Relaxed structures: NbCr2

In NbCr2, one Cr atom in 16 was replaced by Mo or W. All runs used one cell of 24 atoms, in which the atoms and the lattice relaxed.

Mo substituting for Cr in NbCr2 (Fd-3m), 1 in 16, relaxed in PBEsol (GPAW):
{"group": "R-3m", "cell": {"a": 9.756, "c": 11.976}, "sites": [["Cr", "9d", 0, 0.5, 0.5], ["Cr", "18f", 0, 0.2495, 0], ["Cr", "18h", 0.0849, 0.1698, 0.6706], ["Mo", "3b", 0, 0, 0.5], ["Nb", "6c", 0, 0, 0.1234], ["Nb", "18h", 0.0029, 0.5015, 0.875]]}

W substituting for Cr in NbCr2 (Fd-3m), 1 in 16, relaxed in PBEsol (GPAW):
{"group": "R-3m", "cell": {"a": 9.756, "c": 11.998}, "sites": [["Cr", "9d", 0, 0.5, 0.5], ["Cr", "18f", 0, 0.2494, 0], ["Cr", "18h", 0.0852, 0.1704, 0.6714], ["Nb", "6c", 0, 0, 0.1233], ["Nb", "18h", 0.0022, 0.5011, 0.875], ["W", "3b", 0, 0, 0.5]]}
